Crystal record: SrCaAgAs (F-43m)

This crystal was derived from SrCaAgSb (F-43m) by replacing Sb by As.

How was it computed?
We optimised the atoms and lattice with plane-wave r2SCAN in VASP, keeping the symmetry. We then ran HLE17 (VASP) on the result. For comparison we relaxed it with PBEsol (VASP) and the machine-learned potential MACE-MPA-0.

Computing times, on virtual CPUs of a shared AMD EPYC server
Method | k-points | One run
r2SCAN (VASP) | 7×7×7 | not given
r2SCAN (GPAW) | 7×7×7 | 2.1 min on 2 CPUs
PBEsol (VASP) | 7×7×7 | not given
MS2 (GPAW) | 7×7×7 | 2.3 min on 2 CPUs
HLE17 (VASP) | 7×7×7 | not given
B3PW91 (VASP) | 4×4×4 | not given
HSE06 (VASP) | 4×4×4 | not given
MACE-MPA-0 | n/a | under 1 s on 1 CPU
One run is the wall time to compute the 4-atom cell from scratch, at fixed geometry with those k-points, plus any analysis of its bands, orbitals and charges, which differs between methods.

HLE17 is the meta-GGA TPSS with its exchange raised by a quarter and its correlation halved, for band gaps.

Where are the atoms?
The crystal is cubic, F-43m (No. 216), with a = 7.473 Å. Its sites are Ca 4b (0, 0, 1/2); Sr 4a (0, 0, 0); Ag 4c (1/4, 1/4, 1/4); As 4d (1/4, 1/4, 3/4).

What does the calculation predict?
Property | Method and value
Band gap (eV) | r2SCAN gives 0.11, PBEsol gives 0.00, HLE17 gives 0.23
Formation energy (eV/atom) | r2SCAN gives −0.804, PBEsol gives −0.703, MACE-MPA-0 gives −0.689
Volume per atom (Å³) | r2SCAN gives 26.08, PBEsol gives 25.16, MACE-MPA-0 gives 26.76
Bulk modulus (GPa) | PBEsol gives 46, MACE-MPA-0 gives 32
Shear modulus (GPa) | PBEsol gives 27, MACE-MPA-0 gives 13
Debye temperature from elasticity (K) | PBEsol gives 260, MACE-MPA-0 gives 185
Highest TO phonon at Γ (cm⁻¹) | r2SCAN gives 157, PBEsol gives 158, MACE-MPA-0 gives 138

The hybrid B3PW91 in the program VASP disagrees on the band gap, giving 0.52 eV.

What is known of its stability?
At 0 K, r2SCAN finds no imaginary vibration at the zone centre.